Relaxed structures: NbRu

In NbRu, every Nb atom was replaced by Mo, Ta or W. Each began in the structure of NbRu, and the atoms and the lattice relaxed within its symmetry.

NbRu (P4/mmm), unstable to distortion according to a learned potential, relaxed in PW91 (VASP) (doubtful: the k-mesh, or the interpolation on it, may be too coarse):
{"group": "P4/mmm", "cell": {"a": 3.051, "c": 3.468}, "sites": [["Nb", "1a", 0, 0, 0], ["Ru", "1d", 0.5, 0.5, 0.5]]}

NbRu (P4/mmm), unstable to distortion according to a learned potential, relaxed in RPBE (SIESTA) (doubtful: the k-mesh, or the interpolation on it, may be too coarse):
{"group": "P4/mmm", "cell": {"a": 3.093, "c": 3.411}, "sites": [["Nb", "1a", 0, 0, 0], ["Ru", "1d", 0.5, 0.5, 0.5]]}

MoRu (P4/mmm), relaxed in PBEsol (our DFT code):
{"group": "P4/mmm", "cell": {"a": 2.737, "c": 3.825}, "sites": [["Mo", "1a", 0, 0, 0], ["Ru", "1d", 0.5, 0.5, 0.5]]}

MoRu (P4/mmm), relaxed in PW91 (VASP):
{"group": "P4/mmm", "cell": {"a": 2.769, "c": 3.865}, "sites": [["Mo", "1a", 0, 0, 0], ["Ru", "1d", 0.5, 0.5, 0.5]]}

MoRu (P4/mmm), relaxed in r2SCAN (our DFT code):
{"group": "P4/mmm", "cell": {"a": 2.755, "c": 3.836}, "sites": [["Mo", "1a", 0, 0, 0], ["Ru", "1d", 0.5, 0.5, 0.5]]}

MoRu (P4/mmm), relaxed in RPBE (SIESTA):
{"group": "P4/mmm", "cell": {"a": 2.784, "c": 3.886}, "sites": [["Mo", "1a", 0, 0, 0], ["Ru", "1d", 0.5, 0.5, 0.5]]}

TaRu (P4/mmm), unstable to distortion according to a learned potential, relaxed in PBEsol (our DFT code):
{"group": "P4/mmm", "cell": {"a": 3.024, "c": 3.39}, "sites": [["Ru", "1d", 0.5, 0.5, 0.5], ["Ta", "1a", 0, 0, 0]]}

TaRu (P4/mmm), unstable to distortion according to a learned potential, relaxed in PW91 (VASP):
{"group": "P4/mmm", "cell": {"a": 3.056, "c": 3.44}, "sites": [["Ru", "1d", 0.5, 0.5, 0.5], ["Ta", "1a", 0, 0, 0]]}

TaRu (P4/mmm), unstable to distortion according to a learned potential, relaxed in RPBE (SIESTA):
{"group": "P4/mmm", "cell": {"a": 3.072, "c": 3.444}, "sites": [["Ru", "1d", 0.5, 0.5, 0.5], ["Ta", "1a", 0, 0, 0]]}

WRu (P4/mmm), relaxed in PBEsol (our DFT code):
{"group": "P4/mmm", "cell": {"a": 2.761, "c": 3.816}, "sites": [["Ru", "1d", 0.5, 0.5, 0.5], ["W", "1a", 0, 0, 0]]}

WRu (P4/mmm), relaxed in PW91 (VASP):
{"group": "P4/mmm", "cell": {"a": 2.787, "c": 3.855}, "sites": [["Ru", "1d", 0.5, 0.5, 0.5], ["W", "1a", 0, 0, 0]]}

WRu (P4/mmm), relaxed in r2SCAN (our DFT code):
{"group": "P4/mmm", "cell": {"a": 2.781, "c": 3.81}, "sites": [["Ru", "1d", 0.5, 0.5, 0.5], ["W", "1a", 0, 0, 0]]}

WRu (P4/mmm), relaxed in RPBE (SIESTA):
{"group": "P4/mmm", "cell": {"a": 2.812, "c": 3.858}, "sites": [["Ru", "1d", 0.5, 0.5, 0.5], ["W", "1a", 0, 0, 0]]}

WRu (P4/mmm), held on the lattice of NbRu, relaxed in PBEsol (our DFT code):
{"group": "P4/mmm", "cell": {"a": 3.041, "c": 3.348}, "sites": [["Ru", "1d", 0.5, 0.5, 0.5], ["W", "1a", 0, 0, 0]]}

WRu (P4/mmm), held on the lattice of NbRu, relaxed in PW91 (VASP):
{"group": "P4/mmm", "cell": {"a": 3.051, "c": 3.469}, "sites": [["Ru", "1d", 0.5, 0.5, 0.5], ["W", "1a", 0, 0, 0]]}

WRu (P4/mmm), held on the lattice of NbRu, relaxed in r2SCAN (our DFT code):
{"group": "P4/mmm", "cell": {"a": 3.063, "c": 3.362}, "sites": [["Ru", "1d", 0.5, 0.5, 0.5], ["W", "1a", 0, 0, 0]]}

WRu (P4/mmm), held on the lattice of NbRu, relaxed in RPBE (SIESTA):
{"group": "P4/mmm", "cell": {"a": 3.093, "c": 3.411}, "sites": [["Ru", "1d", 0.5, 0.5, 0.5], ["W", "1a", 0, 0, 0]]}
